Relaxed structures: SiO2

In SiO2, one Si atom in 9 was replaced by B, Ga or Ge. All runs used one cell of 27 atoms, in which the atoms and the lattice relaxed.

B substituting for Si in SiO2 (P3221), 1 in 9, spin-polarized, relaxed in r2SCAN:
27
Lattice="2.3701 -4.2135 -5.336 -4.8384 -0.048 -5.3425 2.457 4.2673 -5.339" pbc="T T T"
Si -1.136 2.008 -12.403
O -1.693 0.678 -11.688
O 1.309 -1.057 -11.486
Si 2.324 -0.056 -10.725
O 1.424 1.152 -10.139
O -1.135 -3.025 -10.036
O 3.114 -0.756 -9.511
O -1.697 -0.566 -9.363
Si 1.309 2.246 -8.966
Si -1.151 -1.981 -8.81
O -2.211 2.431 -8.443
O 2.749 2.481 -8.285
O 0.333 -1.775 -8.228
O 0.262 1.702 -7.87
O 2.841 -2.437 -7.777
O -2.112 -2.533 -7.637
Si -1.207 1.987 -7.259
Si 1.367 -2.266 -7.093
O 0.91 -3.682 -6.464
O -1.677 0.63 -6.531
O -3.575 -1.086 -5.968
O 1.407 -1.147 -5.918
Si -2.598 0.033 -5.357
Si 2.224 0.054 -5.213
O 1.21 1.18 -4.594
O -1.645 -0.611 -4.224
B 1.278 2.259 -3.577

B substituting for Si in SiO2 (P3221), 1 in 9, spin-polarized, relaxed in PBE:
27
Lattice="2.434 -4.3122 -5.443 -4.9342 -0.0469 -5.436 2.5053 4.3415 -5.4338" pbc="T T T"
Si -1.177 2.069 -12.625
O 1.397 -1.026 -11.786
O -1.685 0.745 -11.837
Si 2.419 -0.077 -10.939
O 1.498 1.083 -10.265
O -1.094 -3.168 -10.148
O 3.19 -0.907 -9.786
O -1.673 -0.647 -9.587
Si 1.319 2.238 -9.141
Si -1.171 -2.063 -8.962
O -2.319 2.484 -8.554
O 2.728 2.497 -8.382
O 0.292 -1.829 -8.309
O 0.193 1.734 -8.085
O 2.857 -2.477 -7.942
O -2.216 -2.576 -7.824
Si -1.25 2.064 -7.405
Si 1.408 -2.286 -7.216
O -1.692 0.726 -6.6
O 0.977 -3.699 -6.524
O 1.484 -1.124 -6.066
O -3.611 -1.041 -6.143
Si -2.613 0.036 -5.459
Si 2.315 0.05 -5.303
O 1.286 1.115 -4.6
O -1.633 -0.701 -4.389
B 1.273 2.238 -3.631

Ga substituting for Si in SiO2 (P3221), 1 in 9, spin-polarized, relaxed in r2SCAN:
27
Lattice="2.5798 -4.2862 -5.4301 -5.013 0.08 -5.4268 2.4899 4.2911 -5.4747" pbc="T T T"
Si -1.148 2.082 -12.787
O -1.606 0.665 -12.154
O 1.492 -1.188 -11.358
Si 2.326 0.104 -10.818
O -0.989 -3.119 -10.256
O 1.301 1.2 -10.213
O -1.597 -0.586 -9.84
O 3.339 -0.359 -9.676
Si -1.129 -1.96 -9.138
Si 1.303 2.316 -9.039
O 0.302 -1.701 -8.432
O 2.788 2.532 -8.446
O -2.061 2.657 -8.278
O -2.206 -2.408 -8.024
O 2.73 -2.67 -7.861
O 0.357 1.824 -7.817
Si 1.289 -2.278 -7.286
Si -1.099 2.028 -7.151
O 0.605 -3.577 -6.622
O -1.626 0.624 -6.556
O -3.52 -1.129 -6.112
O 1.488 -1.141 -6.145
Si 2.47 -0.004 -5.545
Si -2.615 0.011 -5.423
O 1.536 1.149 -4.948
O -1.73 -0.599 -4.212
Ga 1.318 2.344 -3.604

Ge substituting for Si in SiO2 (P3221), 1 in 9, relaxed in r2SCAN:
27
Lattice="2.4916 -4.2722 -5.4403 -4.9345 0.0118 -5.4274 2.4663 4.2521 -5.4359" pbc="T T T"
Si -1.137 1.992 -12.709
O -1.637 0.588 -12.087
O -1.081 3.091 -11.519
O 1.421 -1.219 -11.407
Si 2.285 0.017 -10.837
O -1.068 -3.129 -10.244
O 1.314 1.143 -10.21
O -1.667 -0.616 -9.741
O 3.276 -0.47 -9.651
Si -1.137 -1.996 -9.091
Si 1.305 2.257 -9.034
O 0.33 -1.758 -8.454
O 2.788 2.488 -8.441
O -2.037 2.555 -8.371
O -2.14 -2.472 -7.916
O 2.763 -2.625 -7.834
O 0.362 1.761 -7.815
Si 1.29 -2.286 -7.263
Si -1.104 1.982 -7.18
O 0.686 -3.635 -6.622
O -1.673 0.591 -6.594
O 1.39 -1.159 -6.114
Si 2.345 -0.018 -5.494
Si -2.622 -0.013 -5.427
O 1.382 1.142 -4.917
O -1.705 -0.617 -4.239
Ge 1.33 2.277 -3.612
